Crystal record: TaTiPN (I-4m2)

This crystal was built from TaNbN2 (P4/mmm; itself made from NbN by substitution) by replacing Nb by Ti, then replacing 50% of the N by P in an ordered pattern.

How was it computed?
We optimised the atoms and lattice with plane-wave LDA in Quantum ESPRESSO, keeping the symmetry. For comparison we relaxed it with the machine-learned potential SevenNet-0.

Computing times, on virtual CPUs of a shared server
Method | k-points | One run
LDA (Quantum ESPRESSO) | 9×9×9 | 2 min on 6 CPUs
r2SCAN+rVV10 (VASP) | 9×9×9 | not given
SevenNet-0 | n/a | under 1 s on 1 CPU
One run is the wall time to compute the 8-atom cell from scratch, at fixed geometry with those k-points, plus any analysis of its bands, orbitals and charges, which differs between methods.

A machine-learned potential finds that this structure, once disturbed, distorts and gains at least 175 meV per atom. The density of states is a broadened average over interpolated bands, and can be 20% or more from the value at the Fermi level itself. The formation energy's elemental references include orthorhombic P.

Where are the atoms?
data_TaTiPN
_symmetry_space_group_name_H-M 'I-4m2'
_symmetry_Int_Tables_number 119
_cell_length_a 4.703
_cell_length_b 4.703
_cell_length_c 9.153
_cell_angle_alpha 90
_cell_angle_beta 90
_cell_angle_gamma 90
loop_
_atom_site_label
_atom_site_fract_x
_atom_site_fract_y
_atom_site_fract_z
N1 0 0 0
P1 0 0 0.5
P2 0.5 0 0.25
N2 0 0.5 0.25
Ti1 0 0.5 0.0261
Ta1 0 0 0.2235

What does the calculation predict?
Method | Formation energy (eV/atom) | Volume per atom (Å³) | Density of states within 0.4 eV of E_F (states/eV per atom)
LDA | −1.007 | 12.65 | 0.63
SevenNet-0 | −0.998 | 13.00 | n/a

It has no band gap in LDA, and the states at the Fermi level are mainly Ti d and Ta d.

What is known of its stability?
At 0 K, SevenNet-0 finds it unstable, with imaginary vibration at the zone centre (down to 265i cm⁻¹).